K2HgSiS2Se2 (C2)

This crystal was built from Ag2HgSiS2Se2 (C2) by replacing Ag by Li, then replacing Li by K.

Structure relaxed by r2SCAN in our DFT code. Also run on that structure: the hybrid HSE06 (our DFT code). Relaxed separately: PBEsol (our DFT code).

Computing times, on virtual CPUs of a shared AMD EPYC server
Method | k-points | One run
r2SCAN (our DFT code) | 5×5×5 | 1.9 min on 1 CPU
PBEsol (our DFT code) | 5×5×5 | 60 s on 1 CPU
MN15-L (VASP) | 5×5×5 | not given
SCAN (GPAW) | 5×5×5 | not given
HSE06 (our DFT code) | 3×3×3 | 63 s on 1 CPU
DD-RSH-CAM+SOC (our DFT code) | 3×3×3 | 6.2 min on 2 CPUs
One run is the wall time to compute the 8-atom cell from scratch, at fixed geometry with those k-points, plus any analysis of its bands, orbitals and charges, which differs between methods. One run of DD-RSH-CAM+SOC (our DFT code) leaves out the run for its permittivity.

An atom moved by 0.9 Å as the cell relaxed, so its bonds may not be those that it was built with. The cell's proportions changed by 57% as it relaxed. Spin-orbit coupling is left out of the properties listed below, though the crystal holds Hg. The formation energy's elemental references include the S8 molecule.

data_K2HgSiS2Se2
_symmetry_space_group_name_H-M 'C2'
_symmetry_Int_Tables_number 5
_cell_length_a 13.49
_cell_length_b 5.607
_cell_length_c 5.51
_cell_angle_alpha 90
_cell_angle_beta 91.37
_cell_angle_gamma 90
loop_
_atom_site_label
_atom_site_fract_x
_atom_site_fract_y
_atom_site_fract_z
Si1 0 0.0764 0.5
S1 0.1006 0.2785 0.2912
Se1 0.3903 0.3456 0.2773
K1 0.2512 0.8331 0.2417
Hg1 0 0.5596 0

Band gap (eV): r2SCAN gives 1.37, HSE06 gives 1.97, PBEsol gives 1.01
Formation energy (eV/atom): r2SCAN gives −0.943, PBEsol gives −0.807
Volume per atom (Å³): r2SCAN gives 26.04, PBEsol gives 25.31
Mean static permittivity: r2SCAN gives 12.8, PBEsol gives 13.2
Bulk modulus (GPa): PBEsol gives 31

In r2SCAN the gap is indirect; the valence edge is mainly Se p and S p. The hybrid DD-RSH-CAM+SOC in our DFT code disagrees on the band gap, giving 2.52 eV.

At 0 K, r2SCAN finds no imaginary vibration at the zone centre.